Zr2PdCu3Al2 (P3m1)

Zr2PdCu3Al2 was modelled from Zr2PdNi3Al2 (P3m1) by replacing Ni by Cu.

The DFT code relaxed the cell in r2SCAN, with the DFT code's soft PAW datasets, plane waves to 500 eV, Gaussian smearing of 0.1 eV. A copy was also relaxed with the hybrid HSE06.

Computing times, on virtual CPUs of a shared AMD EPYC server
Method | k-points | One run
r2SCAN | 11×11×5 | 1.8 min on 1 CPU
r2SCAN+SOC | 11×11×5 | 2.4 min on 2 CPUs
HSE06 | 9×9×4 | 90 s on 6 CPUs
HISS | 9×9×4 | 1.7 min on 6 CPUs
One run is the wall time to compute the 8-atom cell from scratch, at fixed geometry with those k-points, plus any analysis of its bands, orbitals and charges, which differs between methods.

The resistivity is only the part that phonons cause in a perfect, ordered crystal, by the Boltzmann equation with harmonic phonons and no thermal expansion. In tests, half of 74 compounds measured 1.1 to 2 times r2SCAN's value, or 1.2 to 2.1 times PBEsol's, in part from their defects. A quarter measured more, carbides often several times as much, and a few about a third less than was computed. The mean over directions is the inverse of the mean conductivity, and is near a polycrystal's value. HSE06 tends to make a metal's bands too wide and its moments too large, so a GGA is often nearer to measurement.

data_Zr2PdCu3Al2
_symmetry_space_group_name_H-M 'P3m1'
_symmetry_Int_Tables_number 156
_cell_length_a 4.237
_cell_length_b 4.237
_cell_length_c 8.115
_cell_angle_alpha 90
_cell_angle_beta 90
_cell_angle_gamma 120
loop_
_atom_site_label
_atom_site_fract_x
_atom_site_fract_y
_atom_site_fract_z
Al1 0.6667 0.3333 0.2499
Al2 0.6667 0.3333 0.7247
Cu1 0 0 0.3275
Cu2 0 0 0.6499
Cu3 0.3333 0.6667 0.1545
Zr1 0 0 0.9922
Zr2 0.3333 0.6667 0.4836
Pd1 0.3333 0.6667 0.8221

Formation energy (eV/atom): r2SCAN gives −0.507, HSE06 gives −0.522
Volume per atom (Å³): r2SCAN gives 15.77, HSE06 gives 15.89
Resistivity from phonons at 300 K (mean over directions), in μΩ cm: r2SCAN gives 28.5

It has no band gap in r2SCAN. It has none in HSE06 or HISS either.

At 0 K, r2SCAN finds no imaginary vibration in a supercell of 256 atoms.